Relaxed structures: Mo4S3Se5

A uniaxial stress strained Mo4S3Se5 along [100]. Positive strain is tensile. Indices refer to the conventional cell of the ordered crystal (Pm). On the hexagonal axes of the simpler crystal in which S and Se aren't told apart, [100] is of the type <10-10>. The atoms and the rest of the lattice relaxed, so that the only stress is the imposed one.

Mo4S3Se5 (Pm), -1% uniaxial strain along [100], relaxed in PBE+D3(BJ) (VASP):
{"group": "Pm", "cell": {"a": 5.529, "b": 3.235, "c": 12.589, "beta": 90.47}, "sites": [["Mo", "1a", 0.3252, 0, 0.7472], ["Mo", "1a", 0.6718, 0, 0.2507], ["Mo", "1b", 0.172, 0.5, 0.2506], ["Mo", "1b", 0.8308, 0.5, 0.7466], ["S", "1a", 0.3398, 0, 0.3716], ["S", "1b", 0.161, 0.5, 0.6254], ["S", "1b", 0.8357, 0.5, 0.1297], ["Se", "1a", 0.3351, 0, 0.1142], ["Se", "1a", 0.6584, 0, 0.6121], ["Se", "1a", 0.6654, 0, 0.8813], ["Se", "1b", 0.164, 0.5, 0.8835], ["Se", "1b", 0.8408, 0.5, 0.3871]]}

Mo4S3Se5 (Pm), -0.5% uniaxial strain along [100], relaxed in PBE+D3(BJ) (VASP):
{"group": "Pm", "cell": {"a": 5.557, "b": 3.232, "c": 12.58, "beta": 90.46}, "sites": [["Mo", "1a", 0.3251, 0, 0.7472], ["Mo", "1a", 0.6719, 0, 0.2507], ["Mo", "1b", 0.1721, 0.5, 0.2506], ["Mo", "1b", 0.8308, 0.5, 0.7466], ["S", "1a", 0.3403, 0, 0.3715], ["S", "1b", 0.1605, 0.5, 0.6255], ["S", "1b", 0.8362, 0.5, 0.1298], ["Se", "1a", 0.3356, 0, 0.1143], ["Se", "1a", 0.6579, 0, 0.6122], ["Se", "1a", 0.6649, 0, 0.8812], ["Se", "1b", 0.1635, 0.5, 0.8834], ["Se", "1b", 0.8412, 0.5, 0.387]]}

Mo4S3Se5 (Pm), +0.5% uniaxial strain along [100], relaxed in PBE+D3(BJ) (VASP):
{"group": "Pm", "cell": {"a": 5.612, "b": 3.225, "c": 12.56, "beta": 90.45}, "sites": [["Mo", "1a", 0.3248, 0, 0.7472], ["Mo", "1a", 0.672, 0, 0.2507], ["Mo", "1b", 0.1722, 0.5, 0.2506], ["Mo", "1b", 0.831, 0.5, 0.7465], ["S", "1a", 0.3411, 0, 0.3714], ["S", "1b", 0.1597, 0.5, 0.6255], ["S", "1b", 0.8371, 0.5, 0.13], ["Se", "1a", 0.3366, 0, 0.1145], ["Se", "1a", 0.6571, 0, 0.6124], ["Se", "1a", 0.6639, 0, 0.881], ["Se", "1b", 0.1625, 0.5, 0.8833], ["Se", "1b", 0.842, 0.5, 0.3869]]}

Mo4S3Se5 (Pm), +1% uniaxial strain along [100], relaxed in PBE+D3(BJ) (VASP):
{"group": "Pm", "cell": {"a": 5.64, "b": 3.221, "c": 12.549, "beta": 90.45}, "sites": [["Mo", "1a", 0.3247, 0, 0.7472], ["Mo", "1a", 0.6721, 0, 0.2507], ["Mo", "1b", 0.1722, 0.5, 0.2506], ["Mo", "1b", 0.831, 0.5, 0.7465], ["S", "1a", 0.3414, 0, 0.3713], ["S", "1b", 0.1593, 0.5, 0.6256], ["S", "1b", 0.8376, 0.5, 0.13], ["Se", "1a", 0.3371, 0, 0.1145], ["Se", "1a", 0.6567, 0, 0.6125], ["Se", "1a", 0.6635, 0, 0.8809], ["Se", "1b", 0.1621, 0.5, 0.8833], ["Se", "1b", 0.8424, 0.5, 0.3869]]}

Mo4S3Se5 (Pm), +1% uniaxial strain along [100], other dimensions held, relaxed in PBE+D3(BJ) (VASP):
{"group": "Pm", "cell": {"a": 5.64, "b": 3.228, "c": 12.57, "beta": 90.46}, "sites": [["Mo", "1a", 0.3247, 0, 0.7472], ["Mo", "1a", 0.672, 0, 0.2507], ["Mo", "1b", 0.1721, 0.5, 0.2506], ["Mo", "1b", 0.8311, 0.5, 0.7465], ["S", "1a", 0.3414, 0, 0.371], ["S", "1b", 0.1594, 0.5, 0.6259], ["S", "1b", 0.8374, 0.5, 0.1303], ["Se", "1a", 0.3368, 0, 0.1148], ["Se", "1a", 0.6568, 0, 0.6127], ["Se", "1a", 0.6637, 0, 0.8806], ["Se", "1b", 0.1623, 0.5, 0.883], ["Se", "1b", 0.8423, 0.5, 0.3866]]}
